Monoclinic Al4B4N7As from first principles

This crystal was modelled from Al4B4N7P (Pm; itself made from BN by substitution) by replacing P by As.

The geometry is from rVV10 (our DFT code, 420 eV cutoff) under symmetry constraints. Values from r2SCAN+rVV10 (our DFT code) follow a separate relaxation.

Computing times, on virtual CPUs of a shared Intel Xeon (Granite Rapids) server
Method | k-points | One run
rVV10 (our DFT code) | 5×12×4 | 4.1 min on 1 CPU
r2SCAN+rVV10 (our DFT code) | 5×12×4 | 2.1 min on 1 CPU
TPSS (VASP) | 5×12×4 | not given
One run is the wall time to compute the 16-atom cell from scratch, at fixed geometry with those k-points, plus any analysis of its bands, orbitals and charges, which differs between methods.

An atom moved by 0.8 Å as the cell relaxed, so its bonds may not be those that it was built with. The cell's proportions changed by 47% as it relaxed. The density of states is a broadened average over interpolated bands, and can be 20% or more from the value at the Fermi level itself. The geometry comes from the rVV10 functional, which tends to make lattice constants too large, by up to about 3%.

Monoclinic, Pm (No. 6), with a = 6.986 Å, b = 2.896 Å, c = 9.969 Å, β = 93.4°
B 1a (0.711, 0, 0.351), 1a (0.221, 0, 0.190), 1a (0.305, 0, 0.651), 1b (0.725, 1/2, 0.577)
N 1a (0.739, 0, 0.214), 1a (0.360, 0, 0.794), 1b (0.644, 1/2, 0.936), 1b (0.294, 1/2, 0.585), 1a (0.736, 0, 0.645), 1a (0.312, 0, 0.314), 1b (0.684, 1/2, 0.428)
Al 1b (0.764, 1/2, 0.108), 1b (0.359, 1/2, 0.903), 1a (0.652, 0, 0.820), 1b (0.369, 1/2, 0.413)
As 1b (0.125, 1/2, 0.071)

Formation energy (eV/atom): rVV10 gives −0.778, r2SCAN+rVV10 gives −0.868
Volume per atom (Å³): rVV10 gives 12.59, r2SCAN+rVV10 gives 12.24
Density of states within 0.4 eV of E_F (states/eV per atom): rVV10 gives 0.06, r2SCAN+rVV10 gives 0.05

It has no band gap in rVV10, and the states at the Fermi level are mainly B p and As p.